Relaxed structures: Cd5S3Se2

In Cd5S3Se2, one S atom in 9 (site 1 of 2) was replaced by P, Cl or Bi. All runs used one cell of 30 atoms, in which the atoms and the lattice relaxed.

P substituting for S (site 1 of 2) in Cd5S3Se2 (Immm), 1 in 9, relaxed in r2SCAN:
{"group": "C2/m", "cell": {"a": 6.803, "b": 19.618, "c": 9.603, "beta": 90.33}, "sites": [["Cd", "2d", 0, 0.5, 0.5], ["Cd", "4h", 0, 0.096, 0.5], ["Cd", "4h", 0, 0.3052, 0.5], ["Cd", "4i", 0.1734, 0, 0.163], ["Cd", "8j", 0.1651, 0.4053, 0.1642], ["Cd", "8j", 0.1673, 0.1937, 0.1665], ["P", "2b", 0, 0.5, 0], ["S", "4g", 0, 0.0988, 0], ["S", "4i", 0.1612, 0, 0.6679], ["S", "8j", 0.1697, 0.4024, 0.6618], ["Se", "4g", 0, 0.2994, 0], ["Se", "8j", 0.17, 0.1989, 0.6687]]}

P substituting for S (site 1 of 2) in Cd5S3Se2 (Immm), 1 in 9, relaxed in PBEsol (doubtful: it relaxed to a cell whose proportions differ from the given one's by over 8%):
{"group": "C2/m", "cell": {"a": 6.732, "b": 19.422, "c": 9.502, "beta": 90.33}, "sites": [["Cd", "2d", 0, 0.5, 0.5], ["Cd", "4h", 0, 0.096, 0.5], ["Cd", "4h", 0, 0.3054, 0.5], ["Cd", "4i", 0.1727, 0, 0.1632], ["Cd", "8j", 0.1652, 0.4052, 0.1644], ["Cd", "8j", 0.1675, 0.1933, 0.1664], ["P", "2b", 0, 0.5, 0], ["S", "4g", 0, 0.0987, 0], ["S", "4i", 0.1611, 0, 0.6686], ["S", "8j", 0.1707, 0.4027, 0.6613], ["Se", "4g", 0, 0.2992, 0], ["Se", "8j", 0.1709, 0.1992, 0.6692]]}

P substituting for S (site 1 of 2) in Cd5S3Se2 (Immm), 1 in 9, relaxed in HSE06:
{"group": "C2/m", "cell": {"a": 6.871, "b": 19.462, "c": 9.657, "beta": 90.51}, "sites": [["Cd", "2d", 0, 0.5, 0.5], ["Cd", "4h", 0, 0.0952, 0.5], ["Cd", "4h", 0, 0.3058, 0.5], ["Cd", "4i", 0.1838, 0, 0.1621], ["Cd", "8j", 0.1669, 0.1938, 0.1686], ["Cd", "8j", 0.1741, 0.4051, 0.1629], ["P", "2b", 0, 0.5, 0], ["S", "4g", 0, 0.0998, 0], ["S", "4i", 0.1854, 0, 0.6663], ["S", "8j", 0.1922, 0.4025, 0.6592], ["Se", "4g", 0, 0.3032, 0], ["Se", "8j", 0.1844, 0.2, 0.67]]}

Cl substituting for S (site 1 of 2) in Cd5S3Se2 (Immm), 1 in 9, relaxed in r2SCAN:
{"group": "C2/m", "cell": {"a": 6.815, "b": 19.7, "c": 9.64, "beta": 90.07}, "sites": [["Cd", "2c", 0, 0, 0.5], ["Cd", "4h", 0, 0.1922, 0.5], ["Cd", "4h", 0, 0.4029, 0.5], ["Cd", "4i", 0.1485, 0.5, 0.8249], ["Cd", "8j", 0.1676, 0.3059, 0.833], ["Cd", "8j", 0.1733, 0.1016, 0.8252], ["Cl", "2a", 0, 0, 0], ["S", "4g", 0, 0.4048, 0], ["S", "4i", 0.1743, 0.5, 0.333], ["S", "8j", 0.1661, 0.0954, 0.3303], ["Se", "4g", 0, 0.1966, 0], ["Se", "8j", 0.1627, 0.2992, 0.3359]]}

Cl substituting for S (site 1 of 2) in Cd5S3Se2 (Immm), 1 in 9, relaxed in PBEsol (doubtful: it relaxed to a cell whose proportions differ from the given one's by over 8%):
{"group": "C2/m", "cell": {"a": 6.745, "b": 19.493, "c": 9.54, "beta": 90.06}, "sites": [["Cd", "2b", 0, 0.5, 0], ["Cd", "4g", 0, 0.0969, 0], ["Cd", "4g", 0, 0.3085, 0], ["Cd", "4i", 0.1489, 0, 0.3251], ["Cd", "8j", 0.1671, 0.194, 0.333], ["Cd", "8j", 0.1734, 0.3986, 0.3253], ["Cl", "2d", 0, 0.5, 0.5], ["S", "4h", 0, 0.095, 0.5], ["S", "4i", 0.175, 0, 0.8333], ["S", "8j", 0.1663, 0.4047, 0.8299], ["Se", "4h", 0, 0.3031, 0.5], ["Se", "8j", 0.1627, 0.2012, 0.8364]]}

Cl substituting for S (site 1 of 2) in Cd5S3Se2 (Immm), 1 in 9, relaxed in HSE06:
{"group": "C2/m", "cell": {"a": 6.823, "b": 19.702, "c": 9.644, "beta": 90.04}, "sites": [["Cd", "2a", 0, 0, 0], ["Cd", "4g", 0, 0.1918, 0], ["Cd", "4g", 0, 0.4027, 0], ["Cd", "4i", 0.1472, 0.5, 0.6756], ["Cd", "8j", 0.1677, 0.3062, 0.667], ["Cd", "8j", 0.1734, 0.1019, 0.6752], ["Cl", "2c", 0, 0, 0.5], ["S", "4h", 0, 0.4048, 0.5], ["S", "4i", 0.1744, 0.5, 0.1671], ["S", "8j", 0.166, 0.0954, 0.1696], ["Se", "4h", 0, 0.1964, 0.5], ["Se", "8j", 0.1624, 0.2992, 0.1639]]}

Bi substituting for S (site 1 of 2) in Cd5S3Se2 (Immm), 1 in 9, relaxed in r2SCAN:
30
Lattice="-3.9408 5.5979 -0.0007 7.9546 5.6496 -0.0009 -1.9703 2.8003 -9.9092" pbc="T T T"
Cd 0.018 5.624 -7.981
S 4.064 8.347 -7.991
S -3.893 8.497 -7.978
S -0.007 8.404 -7.949
Cd -0.063 11.209 -7.866
Cd -3.851 5.677 -7.831
Cd -1.941 8.425 -6.097
Cd 5.968 8.416 -6.085
Cd 2.027 8.454 -6.103
Se -2.018 5.6 -5.908
Se 1.91 5.648 -5.939
Se 1.953 11.213 -5.867
Se -0.049 2.802 -4.007
Se -0.061 8.447 -3.97
Se 3.922 8.414 -4.043
Cd 0.029 5.626 -3.813
Cd 3.996 5.655 -3.811
Cd 3.998 11.215 -3.829
Cd -1.88 2.875 -2.081
S 1.962 5.606 -1.96
Cd 1.908 8.412 -2.046
Cd 1.99 2.824 -1.929
S 6.031 5.554 -1.921
S -1.926 5.696 -1.937
Cd -0.013 0.2 -0.002
S 0.139 2.857 -0.003
Cd 3.992 5.421 -0.001
Cd 0.011 5.611 -0.002
S 0.055 8.409 -0.001
Bi 4.127 8.352 -0.001

Bi substituting for S (site 1 of 2) in Cd5S3Se2 (Immm), 1 in 9, relaxed in PBEsol (doubtful: it relaxed to a cell whose proportions differ from the given one's by over 8%):
30
Lattice="-3.9092 5.5427 -0.0017 7.8585 5.571 -0.0003 -1.9557 2.7734 -9.7965" pbc="T T T"
Bi 2.088 11.044 -9.797
Cd 0.005 5.559 -7.892
S -0.023 8.312 -7.875
S 3.991 8.273 -7.885
S -3.88 8.4 -7.901
Cd -0.099 11.09 -7.767
Cd -3.798 5.585 -7.735
Cd -1.943 8.332 -6.049
Cd 5.899 8.311 -6.022
Cd 1.981 8.355 -6.031
Se 1.886 5.585 -5.854
Se -1.974 5.538 -5.823
Se 1.924 11.089 -5.816
Se -0.021 2.766 -3.978
Se 3.879 8.319 -3.98
Se -0.07 8.354 -3.946
Cd 0.011 5.561 -3.752
Cd 3.934 5.584 -3.766
Cd 3.939 11.083 -3.78
Cd -1.844 2.82 -2.064
Cd 1.856 8.32 -2.034
Cd 1.962 2.788 -1.906
S 1.933 5.54 -1.926
S 5.941 5.503 -1.911
S -1.926 5.628 -1.899
Cd -0.025 0.199 -0.003
S 0.097 2.827 -0.003
Cd 3.946 5.35 -0.003
Cd 0.001 5.546 -0.001
S 0.027 8.31 -0.003
